Relaxed structures: CoVSi2

In CoVSi2, every V atom was replaced by Nb, Mo, Ta or W. Each began in the structure of CoVSi2, and the atoms and the lattice relaxed within its symmetry.

CoVSi2 (P4/mmm), unstable to distortion according to a learned potential, relaxed in PBE:
{"group": "P4/mmm", "cell": {"a": 3.802, "c": 3.268}, "sites": [["Co", "1a", 0, 0, 0], ["Si", "2e", 0, 0.5, 0.5], ["V", "1c", 0.5, 0.5, 0]]}

CoTaSi2 (Pmmm), unstable to distortion according to a learned potential, relaxed in PBE:
{"group": "Pmmm", "cell": {"a": 3.526, "b": 3.694, "c": 4.113}, "sites": [["Co", "1a", 0, 0, 0], ["Si", "1d", 0.5, 0, 0.5], ["Si", "1f", 0.5, 0.5, 0], ["Ta", "1g", 0, 0.5, 0.5]]}

CoNbSi2 (Pmmm), held on the lattice of CoVSi2, spin-polarized, relaxed in PBE:
{"group": "Pmmm", "cell": {"a": 3.268, "b": 3.799, "c": 3.805}, "sites": [["Co", "1a", 0, 0, 0], ["Nb", "1g", 0, 0.5, 0.5], ["Si", "1d", 0.5, 0, 0.5], ["Si", "1f", 0.5, 0.5, 0]]}
